Relaxed structures: InAl2P2As

In InAl2P2As, one In atom in 5 was replaced by Cd or Sn. All runs used one cell of 30 atoms, in which the atoms and the lattice relaxed.

Cd substituting for In in InAl2P2As (Imm2), 1 in 5, relaxed in PBEsol (VASP):
30
Lattice="-5.8853 -6.0357 -2.8728 -5.8853 6.0357 -2.8728 7.8426 0 -5.7364" pbc="T T T"
Cd -3.932 0 -11.284
Al -1.981 -2.112 -8.638
Al -1.981 2.112 -8.638
As -5.912 0 -7.351
As -1.965 0 -7.363
As 1.997 0 -7.365
P -1.946 -3.919 -7.107
P 1.96 -3.893 -7.096
P -1.946 3.919 -7.107
P 1.96 3.893 -7.096
Al -3.925 -3.953 -5.779
Al 0.015 -3.933 -5.763
Al 0.015 3.933 -5.763
Al -3.925 3.953 -5.779
In -7.913 0 -5.654
In 0.013 0 -5.656
In 3.984 0 -5.652
In -3.936 0 -5.643
P -3.931 -2.136 -4.253
P -3.931 2.136 -4.253
P -7.852 -2.126 -4.245
P -0.009 -2.122 -4.243
P -7.852 2.126 -4.245
P -0.009 2.122 -4.243
Al -5.888 -2.109 -2.887
Al -1.973 -2.09 -2.899
Al -5.888 2.109 -2.887
Al -1.973 2.09 -2.899
As -1.89 0 -1.637
As 1.891 0 -1.632

Sn substituting for In in InAl2P2As (Imm2), 1 in 5, relaxed in PBEsol (VASP):
30
Lattice="-5.9797 -6.0576 -2.8339 -5.9797 6.0576 -2.8339 7.9665 0 -5.6541" pbc="T T T"
Sn -3.997 0 -11.205
Al -1.988 -2.104 -8.517
Al -1.988 2.104 -8.517
As -5.989 0 -7.257
As -2.002 0 -7.262
As 1.997 0 -7.234
P -2.002 -3.922 -6.997
P 1.989 -3.859 -6.995
P -2.002 3.922 -6.997
P 1.989 3.859 -6.995
Al -0.015 -3.952 -5.682
Al -4.001 -3.941 -5.689
Al -4.001 3.941 -5.689
Al -0.015 3.952 -5.682
In -7.974 0 -5.577
In -3.989 0 -5.594
In -0.01 0 -5.592
In 3.971 0 -5.553
P -7.969 -2.133 -4.183
P -3.98 -2.123 -4.175
P 0.001 -2.127 -4.178
P -7.969 2.133 -4.183
P -3.98 2.123 -4.175
P 0.001 2.127 -4.178
Al -5.975 -2.074 -2.877
Al -1.982 -2.109 -2.864
Al -5.975 2.074 -2.877
Al -1.982 2.109 -2.864
As -2.004 0 -1.585
As 1.989 0 -1.587
